Relaxed structures: ScPdSb

The outermost plane of Sb on both faces of a (110) film of ScPdSb was replaced by Ga, Cd or Ta. The film has 12 atoms in its cell. They relaxed, at the in-plane lattice that an earlier step gave it.

A (110) film of ScPdSb, about 9 Å thick (on the ordered crystal's own axes), relaxed in PBEsol (VASP):
12
Lattice="6.2878 0 0 0 4.4462 0 0 0 19.6738" pbc="T T F"
Sb 3.077 2.223 6.362
Pd 4.707 0 6.63
Sc 6.277 2.223 6.612
Sb 0.049 0 8.725
Sc 3.171 0 8.677
Pd 1.583 2.223 8.753
Pd 4.727 0 10.921
Sb 3.193 2.223 10.949
Sc 0.027 2.223 10.997
Pd 1.563 2.223 13.044
Sc 3.133 0 13.062
Sb 6.221 0 13.312

A (110) film of ScPdSb, about 9 Å thick (on the ordered crystal's own axes), with Ga for the outermost Sb, relaxed in PBEsol (VASP):
12
Lattice="6.2878 0 0 0 4.4462 0 0 0 19.9373" pbc="T T F"
Sc 6.197 2.223 6.735
Pd 4.642 0 6.797
Ga 3.382 2.223 6.894
Sc 3.098 0 8.837
Pd 1.559 2.223 8.757
Sb 6.273 0 8.906
Sb 3.129 2.223 11.031
Sc 6.242 2.223 11.101
Pd 4.703 0 11.18
Ga 0.238 0 13.043
Pd 1.498 2.223 13.141
Sc 3.053 0 13.202

A (110) film of ScPdSb, about 9 Å thick (on the ordered crystal's own axes), with Cd for the outermost Sb, relaxed in PBEsol (VASP):
12
Lattice="6.2878 0 0 0 4.4462 0 0 0 19.9373" pbc="T T F"
Cd 3.166 2.223 6.545
Pd 4.762 0 6.702
Sc 6.236 2.223 6.757
Sc 3.146 0 8.784
Pd 1.545 2.223 8.842
Sb 0.009 0 8.916
Sb 3.153 2.223 11.021
Pd 4.689 0 11.095
Sc 0.002 2.223 11.153
Sc 3.092 0 13.181
Pd 1.618 2.223 13.235
Cd 0.022 0 13.392

A (110) film of ScPdSb, about 9 Å thick (on the ordered crystal's own axes), with Ta for the outermost Sb, relaxed in PBEsol (VASP):
12
Lattice="6.2878 0 0 0 4.4462 0 0 0 19.9373" pbc="T T F"
Ta 3.22 2.223 6.499
Pd 4.498 0 6.739
Sc 6.168 2.223 6.675
Pd 1.746 2.223 8.627
Sb 0.043 0 8.831
Sc 3.188 0 8.944
Sc 0.044 2.223 10.994
Sb 3.187 2.223 11.106
Pd 4.89 0 11.31
Pd 1.354 2.223 13.198
Sc 3.025 0 13.262
Ta 0.076 0 13.438
